Relaxed structures: GaTe

Biaxial strain was applied to a sheet of GaTe in its plane. Positive strain is tensile. Only the atoms relaxed in the strained cells.

A sheet of GaTe, +0.8% biaxial strain in its plane, relaxed in PBE (GPAW):
4
Lattice="4.1609 0 0 -2.0805 3.6035 0 0 0 17.9966" pbc="T T F"
Te 2.08 1.201 6.5
Ga 0 0 7.76
Ga 0 0 10.237
Te 2.08 1.201 11.496

A sheet of GaTe, +1.6% biaxial strain in its plane, relaxed in PBE (GPAW):
4
Lattice="4.1939 0 0 -2.097 3.632 0 0 0 17.9966" pbc="T T F"
Te 2.097 1.211 6.515
Ga 0 0 7.759
Ga 0 0 10.238
Te 2.097 1.211 11.482

A sheet of GaTe, +2.4% biaxial strain in its plane, relaxed in PBE (GPAW):
4
Lattice="4.227 0 0 -2.1135 3.6606 0 0 0 17.9966" pbc="T T F"
Te 2.113 1.22 6.529
Ga 0 0 7.758
Ga 0 0 10.239
Te 2.113 1.22 11.468
